Relaxed structures: Ga2TeS

Hydrostatic pressure was applied to Ga2TeS. The atoms and the lattice relaxed at each pressure.

Ga2TeS (P4/mmm), unstable to distortion according to a learned potential, relaxed in AM05 (VASP):
{"group": "P4/mmm", "cell": {"a": 3.92, "c": 5.535}, "sites": [["Ga", "1a", 0, 0, 0], ["Ga", "1d", 0.5, 0.5, 0.5], ["S", "1c", 0.5, 0.5, 0], ["Te", "1b", 0, 0, 0.5]]}

Ga2TeS (P4/mmm), at 1 GPa, relaxed in PBEsol (ABINIT):
{"group": "P4/mmm", "cell": {"a": 3.9, "c": 5.503}, "sites": [["Ga", "1a", 0, 0, 0], ["Ga", "1d", 0.5, 0.5, 0.5], ["S", "1c", 0.5, 0.5, 0], ["Te", "1b", 0, 0, 0.5]]}

Ga2TeS (P4/mmm), at 1 GPa, relaxed in AM05 (VASP):
{"group": "P4/mmm", "cell": {"a": 3.9, "c": 5.508}, "sites": [["Ga", "1a", 0, 0, 0], ["Ga", "1d", 0.5, 0.5, 0.5], ["S", "1c", 0.5, 0.5, 0], ["Te", "1b", 0, 0, 0.5]]}

Ga2TeS (P4/mmm), at 2 GPa, relaxed in PBEsol (ABINIT):
{"group": "P4/mmm", "cell": {"a": 3.882, "c": 5.479}, "sites": [["Ga", "1a", 0, 0, 0], ["Ga", "1d", 0.5, 0.5, 0.5], ["S", "1c", 0.5, 0.5, 0], ["Te", "1b", 0, 0, 0.5]]}

Ga2TeS (P4/mmm), at 2 GPa, relaxed in AM05 (VASP):
{"group": "P4/mmm", "cell": {"a": 3.882, "c": 5.482}, "sites": [["Ga", "1a", 0, 0, 0], ["Ga", "1d", 0.5, 0.5, 0.5], ["S", "1c", 0.5, 0.5, 0], ["Te", "1b", 0, 0, 0.5]]}

Ga2TeS (P4/mmm), at 4 GPa, relaxed in PBEsol (ABINIT):
{"group": "P4/mmm", "cell": {"a": 3.85, "c": 5.432}, "sites": [["Ga", "1a", 0, 0, 0], ["Ga", "1d", 0.5, 0.5, 0.5], ["S", "1c", 0.5, 0.5, 0], ["Te", "1b", 0, 0, 0.5]]}

Ga2TeS (P4/mmm), at 4 GPa, relaxed in AM05 (VASP):
{"group": "P4/mmm", "cell": {"a": 3.848, "c": 5.433}, "sites": [["Ga", "1a", 0, 0, 0], ["Ga", "1d", 0.5, 0.5, 0.5], ["S", "1c", 0.5, 0.5, 0], ["Te", "1b", 0, 0, 0.5]]}

Ga2TeS (P4/mmm), at 4 GPa, relaxed in SCAN (VASP):
{"group": "P4/mmm", "cell": {"a": 3.873, "c": 5.471}, "sites": [["Ga", "1a", 0, 0, 0], ["Ga", "1d", 0.5, 0.5, 0.5], ["S", "1c", 0.5, 0.5, 0], ["Te", "1b", 0, 0, 0.5]]}
